Relaxed structures: GaAl7Sb8

In GaAl7Sb8, one Al atom in 21 (site 3 of 7) was replaced by Ti, In or Sn. All runs used one cell of 48 atoms, in which the atoms and the lattice relaxed.

Ti substituting for Al (site 3 of 7) in GaAl7Sb8 (P3m1), 1 in 21, spin-polarized, relaxed in r2SCAN:
{"group": "P31m", "cell": {"a": 7.545, "c": 28.735}, "sites": [["Al", "1a", 0, 0, 0.2495], ["Al", "1a", 0, 0, 0.4996], ["Al", "2b", "1/3", "2/3", 0.2495], ["Al", "2b", "1/3", "2/3", 0.499], ["Al", "2b", "1/3", "2/3", 0.7503], ["Al", "3c", 0, 0.6648, 0.8761], ["Al", "3c", 0, 0.6652, 0.6241], ["Al", "3c", 0, 0.6667, 0.1248], ["Al", "3c", 0, 0.667, 0.3744], ["Ga", "1a", 0, 0, 0.9996], ["Ga", "2b", "1/3", "2/3", 0.0005], ["Sb", "1a", 0, 0, 0.1562], ["Sb", "1a", 0, 0, 0.4061], ["Sb", "1a", 0, 0, 0.6547], ["Sb", "1a", 0, 0, 0.9068], ["Sb", "2b", "1/3", "2/3", 0.1562], ["Sb", "2b", "1/3", "2/3", 0.4057], ["Sb", "2b", "1/3", "2/3", 0.6565], ["Sb", "2b", "1/3", "2/3", 0.9077], ["Sb", "3c", 0, 0.6623, 0.7829], ["Sb", "3c", 0, 0.6657, 0.5307], ["Sb", "3c", 0, 0.6668, 0.281], ["Sb", "3c", 0, 0.6672, 0.0313], ["Ti", "1a", 0, 0, 0.75]]}

Ti substituting for Al (site 3 of 7) in GaAl7Sb8 (P3m1), 1 in 21, spin-polarized, relaxed in PBEsol:
{"group": "P31m", "cell": {"a": 7.518, "c": 28.607}, "sites": [["Al", "1a", 0, 0, 0.2495], ["Al", "1a", 0, 0, 0.4998], ["Al", "2b", "1/3", "2/3", 0.2496], ["Al", "2b", "1/3", "2/3", 0.4991], ["Al", "2b", "1/3", "2/3", 0.7506], ["Al", "3c", 0, 0.6647, 0.6243], ["Al", "3c", 0, 0.6654, 0.8761], ["Al", "3c", 0, 0.6666, 0.1247], ["Al", "3c", 0, 0.6671, 0.3744], ["Ga", "1a", 0, 0, 0.9997], ["Ga", "2b", "1/3", "2/3", 0.0004], ["Sb", "1a", 0, 0, 0.156], ["Sb", "1a", 0, 0, 0.4063], ["Sb", "1a", 0, 0, 0.6549], ["Sb", "1a", 0, 0, 0.9069], ["Sb", "2b", "1/3", "2/3", 0.1561], ["Sb", "2b", "1/3", "2/3", 0.4057], ["Sb", "2b", "1/3", "2/3", 0.6568], ["Sb", "2b", "1/3", "2/3", 0.9075], ["Sb", "3c", 0, 0.6657, 0.5308], ["Sb", "3c", 0, 0.6658, 0.7826], ["Sb", "3c", 0, 0.6668, 0.281], ["Sb", "3c", 0, 0.6671, 0.0312], ["Ti", "1a", 0, 0, 0.7494]]}

In substituting for Al (site 3 of 7) in GaAl7Sb8 (P3m1), 1 in 21, relaxed in r2SCAN:
{"group": "P31m", "cell": {"a": 7.552, "c": 28.754}, "sites": [["Al", "1a", 0, 0, 0.5004], ["Al", "1a", 0, 0, 0.7504], ["Al", "2b", "1/3", "2/3", 0.25], ["Al", "2b", "1/3", "2/3", 0.5013], ["Al", "2b", "1/3", "2/3", 0.7505], ["Al", "3c", 0, 0.3329, 0.8751], ["Al", "3c", 0, 0.3329, 0.6257], ["Al", "3c", 0, 0.3357, 0.1233], ["Al", "3c", 0, 0.3359, 0.3763], ["Ga", "1a", 0, 0, 0.0003], ["Ga", "2b", "1/3", "2/3", 0.9991], ["In", "1a", 0, 0, 0.25], ["Sb", "1a", 0, 0, 0.0934], ["Sb", "1a", 0, 0, 0.3479], ["Sb", "1a", 0, 0, 0.5939], ["Sb", "1a", 0, 0, 0.8436], ["Sb", "2b", "1/3", "2/3", 0.0916], ["Sb", "2b", "1/3", "2/3", 0.3436], ["Sb", "2b", "1/3", "2/3", 0.5945], ["Sb", "2b", "1/3", "2/3", 0.8438], ["Sb", "3c", 0, 0.3326, 0.9684], ["Sb", "3c", 0, 0.3333, 0.719], ["Sb", "3c", 0, 0.3347, 0.4696], ["Sb", "3c", 0, 0.3481, 0.2164]]}

In substituting for Al (site 3 of 7) in GaAl7Sb8 (P3m1), 1 in 21, relaxed in PBEsol:
{"group": "P31m", "cell": {"a": 7.527, "c": 28.632}, "sites": [["Al", "1a", 0, 0, 0.2496], ["Al", "1a", 0, 0, 0.4997], ["Al", "2b", "1/3", "2/3", 0.2495], ["Al", "2b", "1/3", "2/3", 0.4987], ["Al", "2b", "1/3", "2/3", 0.7499], ["Al", "3c", 0, 0.664, 0.6238], ["Al", "3c", 0, 0.6644, 0.8767], ["Al", "3c", 0, 0.6671, 0.1249], ["Al", "3c", 0, 0.6672, 0.3743], ["Ga", "1a", 0, 0, 0.9997], ["Ga", "2b", "1/3", "2/3", 0.001], ["In", "1a", 0, 0, 0.75], ["Sb", "1a", 0, 0, 0.1563], ["Sb", "1a", 0, 0, 0.4061], ["Sb", "1a", 0, 0, 0.6521], ["Sb", "1a", 0, 0, 0.9066], ["Sb", "2b", "1/3", "2/3", 0.1561], ["Sb", "2b", "1/3", "2/3", 0.4054], ["Sb", "2b", "1/3", "2/3", 0.6564], ["Sb", "2b", "1/3", "2/3", 0.9084], ["Sb", "3c", 0, 0.6523, 0.7835], ["Sb", "3c", 0, 0.6652, 0.5304], ["Sb", "3c", 0, 0.6667, 0.2809], ["Sb", "3c", 0, 0.6675, 0.0315]]}

Sn substituting for Al (site 3 of 7) in GaAl7Sb8 (P3m1), 1 in 21, relaxed in r2SCAN:
{"group": "P31m", "cell": {"a": 7.58, "c": 28.681}, "sites": [["Al", "1a", 0, 0, 0.2494], ["Al", "1a", 0, 0, 0.4994], ["Al", "2b", "1/3", "2/3", 0.2492], ["Al", "2b", "1/3", "2/3", 0.4987], ["Al", "2b", "1/3", "2/3", 0.7491], ["Al", "3c", 0, 0.6632, 0.6237], ["Al", "3c", 0, 0.6634, 0.878], ["Al", "3c", 0, 0.667, 0.3741], ["Al", "3c", 0, 0.6672, 0.1246], ["Ga", "1a", 0, 0, 0.0003], ["Ga", "2b", "1/3", "2/3", 0.0021], ["Sb", "1a", 0, 0, 0.156], ["Sb", "1a", 0, 0, 0.4058], ["Sb", "1a", 0, 0, 0.6512], ["Sb", "1a", 0, 0, 0.9063], ["Sb", "2b", "1/3", "2/3", 0.1557], ["Sb", "2b", "1/3", "2/3", 0.4053], ["Sb", "2b", "1/3", "2/3", 0.6559], ["Sb", "2b", "1/3", "2/3", 0.9089], ["Sb", "3c", 0, 0.6433, 0.7843], ["Sb", "3c", 0, 0.6656, 0.5303], ["Sb", "3c", 0, 0.6667, 0.2806], ["Sb", "3c", 0, 0.6676, 0.031], ["Sn", "1a", 0, 0, 0.7516]]}

Sn substituting for Al (site 3 of 7) in GaAl7Sb8 (P3m1), 1 in 21, relaxed in PBEsol:
{"group": "P31m", "cell": {"a": 7.562, "c": 28.511}, "sites": [["Al", "1a", 0, 0, 0.2497], ["Al", "1a", 0, 0, 0.4995], ["Al", "2b", "1/3", "2/3", 0.2495], ["Al", "2b", "1/3", "2/3", 0.4988], ["Al", "2b", "1/3", "2/3", 0.7488], ["Al", "3c", 0, 0.6631, 0.6236], ["Al", "3c", 0, 0.6638, 0.8782], ["Al", "3c", 0, 0.667, 0.3743], ["Al", "3c", 0, 0.6673, 0.1248], ["Ga", "1a", 0, 0, 0.0004], ["Ga", "2b", "1/3", "2/3", 0.0023], ["Sb", "1a", 0, 0, 0.1561], ["Sb", "1a", 0, 0, 0.4057], ["Sb", "1a", 0, 0, 0.6512], ["Sb", "1a", 0, 0, 0.9063], ["Sb", "2b", "1/3", "2/3", 0.1557], ["Sb", "2b", "1/3", "2/3", 0.4052], ["Sb", "2b", "1/3", "2/3", 0.6556], ["Sb", "2b", "1/3", "2/3", 0.9088], ["Sb", "3c", 0, 0.6442, 0.7841], ["Sb", "3c", 0, 0.6658, 0.53], ["Sb", "3c", 0, 0.6666, 0.2806], ["Sb", "3c", 0, 0.6676, 0.0309], ["Sn", "1a", 0, 0, 0.7515]]}
